Computed properties of BaPt2Ga2 (I4/mmm)

BaPt2Ga2 was modelled from BaAu2Ga2 (I4/mmm) by replacing Au by Pt.

Our DFT code relaxed the cell in r2SCAN, with our DFT code's soft PAW datasets, plane waves to 500 eV, Gaussian smearing of 0.1 eV. A copy was also relaxed with PBEsol (our DFT code).

Computing times, on virtual CPUs of a shared Intel Xeon server
Method | k-points | One run
r2SCAN (our DFT code) | 9×9×9 | 68 s on 1 CPU
PBEsol (our DFT code) | 9×9×9 | 47 s on 1 CPU
revTPSS (VASP) | 9×9×9 | not given
HSE06 (our DFT code) | 7×7×7 | 62 s on 4 CPUs
HSEsol (our DFT code) | 7×7×7 | 72 s on 4 CPUs
One run is the wall time to compute the 5-atom cell from scratch, at fixed geometry with those k-points, plus any analysis of its bands, orbitals and charges, which differs between methods.

The plasma energy is the unscreened one, from the bands' slopes on the Fermi surface, which was sampled on a fine grid of its own, and not on the k-mesh. It is not the plasmon's energy, which is shifted by transitions between bands. Among metals that have been measured, Drude fits to optical data mostly come within 10% of such values for simple and noble metals. They are up to about 40% lower for transition metals and their compounds, and lower still for strongly correlated ones. The mean over directions is a root mean square, and can be far from the value in any one direction: here the values in the basal plane and along c differ by a factor of up to 1.7. Spin-orbit coupling can matter with Pt: in tests on metals with 5d elements, it lowered the plasma energy by 5% typically and 17% at most. The resistivity is only the part that phonons cause in a perfect, ordered crystal, by the Boltzmann equation with harmonic phonons and no thermal expansion. In tests, half of 74 compounds measured 1.1 to 2 times r2SCAN's value, or 1.2 to 2.1 times PBEsol's, in part from their defects. A quarter measured more, carbides often several times as much, and a few about a third less than was computed. Spin-orbit coupling is left out, and can matter with Pt: in tests with Ta, W, Re, Ir and Pt, leaving it out put the resistivity 4 to 36% low. The mean over directions is the inverse of the mean conductivity, and is near a polycrystal's value.

Formation energy (eV/atom): r2SCAN gives −0.848, PBEsol gives −0.763
Volume per atom (Å³): r2SCAN gives 21.42, PBEsol gives 20.77
Resistivity from phonons at 300 K (mean over directions), in μΩ cm: r2SCAN gives 24.2, PBEsol gives 22.9
Drude plasma energy (mean over directions), in eV: r2SCAN gives 5.40, PBEsol gives 5.40

It has no band gap in r2SCAN. It has none in HSE06 or HSEsol either. VdW-DF2 in the program VASP disagrees on the volume per atom, giving 24.46 Å³.

At 0 K, r2SCAN finds no imaginary vibration in a supercell of 135 atoms.

The crystal is tetragonal (I4/mmm). Its primitive cell in extended XYZ format, in Å:
5
Lattice="-4.4173 0 0 0 4.4173 0 2.2087 -2.2087 -5.4882" pbc="T T T"
Ga -2.209 0 -2.744
Ga 0 2.209 -2.744
Ba 0 0 0
Pt -2.209 2.209 -1.458
Pt 0 0 -4.03